CsK3NaH5 (Cm)

CsK3NaH5 was built from CsK4H5 (C2/m) by replacing 25% of the K by Na in an ordered pattern.

Method
Our DFT code relaxed the cell in r2SCAN, with our DFT code's soft PAW datasets, plane waves to 500 eV, Gaussian smearing of 0.02 eV. That geometry also served for the hybrid HSE06 (our DFT code).

Computing times, on virtual CPUs of a shared AMD EPYC server
Method | k-points | One run
r2SCAN (our DFT code) | 7×7×7 | 2 min on 1 CPU
HSE06 (our DFT code) | 4×4×4 | 32 s on 2 CPUs
One run is the wall time to compute the 10-atom cell from scratch, at fixed geometry with those k-points, plus any analysis of its bands, orbitals and charges, which differs between methods.

A machine-learned potential finds that this structure, once disturbed, distorts and gains at least 6 meV per atom.

Structure
The crystal is monoclinic (Cm). Its primitive cell in JSON:
{"lattice_angstrom": [[1.1252, -3.7474, 0.0], [-6.9427, -0.042, -0.0565], [-2.3706, 1.3308, -8.86]], "species": ["H", "H", "H", "H", "H", "Na", "K", "K", "K", "Cs"], "fractional": [[0.9903, 0.5039, 0.4768], [0.7915, 0.8966, 0.6865], [0.2166, 0.1263, 0.3069], [0.5928, 0.3222, 0.8634], [0.3794, 0.6293, 0.1295], [0.8241, 0.4128, 0.2354], [0.1999, 0.5982, 0.8016], [0.6029, 0.801, 0.4047], [0.3986, 0.2079, 0.5892], [0.0039, 0.0017, 0.0061]]}

Stability
At 0 K, r2SCAN finds it unstable, with imaginary vibration at the zone centre (down to 44i cm⁻¹).

Properties
Property | Method and value
Band gap (eV) | r2SCAN gives 3.15, HSE06 gives 3.73
Formation energy (eV/atom) | r2SCAN gives −0.242
Volume per atom (Å³) | r2SCAN gives 23.05
Harmonic-mean electron mass (m_e) | r2SCAN gives 0.649

In r2SCAN the gap is indirect; the valence edge is mainly H s. Local-orbital LDA in the program CP2K disagrees on the volume per atom, giving 20.29 Å³.